Ti3Nb3Ta2C6 (Pm)

This crystal was modelled from Ti3VC3 (Cmcm) by replacing V by Ta, then replacing 50% of the Ti by Nb in an ordered pattern.

We optimised the atoms and lattice with plane-wave r2SCAN in our DFT code, keeping the symmetry. For comparison we relaxed it with the hybrid HSE06 (our DFT code) and PBEsol (our DFT code).

Computing times, on virtual CPUs of a shared AMD EPYC server
Method | k-points | One run
r2SCAN (our DFT code) | 5×5×7 | 2.3 min on 1 CPU
r2SCAN (VASP) | 5×5×7 | not given
PBEsol (our DFT code) | 5×5×7 | 65 s on 1 CPU
r2SCAN+SOC (our DFT code) | 5×5×7 | 3.2 min on 2 CPUs
MS0 (VASP) | 5×5×7 | not given
HSE06 (our DFT code) | 5×5×7 | 2.2 min on 6 CPUs
HSEsol (our DFT code) | 5×5×7 | 2.3 min on 6 CPUs
One run is the wall time to compute the 14-atom cell from scratch, at fixed geometry with those k-points, plus any analysis of its bands, orbitals and charges, which differs between methods.

The formation energy's elemental references include diamond-cubic C. HSE06 tends to make a metal's bands too wide and its moments too large, so a GGA is often nearer to measurement. The density of states is a broadened average over interpolated bands, and can be 20% or more from the value at the Fermi level itself.

Method | Formation energy (eV/atom) | Volume per atom (Å³) | Density of states within 0.4 eV of E_F (states/eV per atom)
r2SCAN | −0.793 | 12.10 | 0.39
HSE06 | −0.802 | 11.92 | 0.31
PBEsol | −0.725 | 11.85 | 0.41

It has no band gap in r2SCAN, and the states at the Fermi level are mainly Ti d, Nb d and Ta d. It has none in HSE06 or HSEsol either.

At 0 K, the machine-learned potential PET-OMAD-S finds no imaginary vibration in a supercell of 28 atoms. Its r2SCAN energy of mixing from Ti3TaC3 and Nb3TaC3 in the Cmcm structure is −15 meV/atom.

The crystal is monoclinic (Pm). Its primitive cell in POSCAR format:
Ti3Nb3Ta2C6
1.0
0 -4.4004 -4.3738
0 -4.3832 4.3565
-4.4183 0 0
C Ti Nb Ta
6 3 3 2
Direct
0.1263 0.8735 0.75
0.875 0.1282 0.25
0.6256 0.8756 0.75
0.3721 0.1288 0.25
0.8793 0.6218 0.25
0.1251 0.375 0.75
0.8816 0.1176 0.75
0.1174 0.8837 0.25
0.1101 0.3638 0.25
0.8891 0.6311 0.75
0.6325 0.885 0.25
0.3652 0.1168 0.75
0.3808 0.6188 0.75
0.62 0.3803 0.25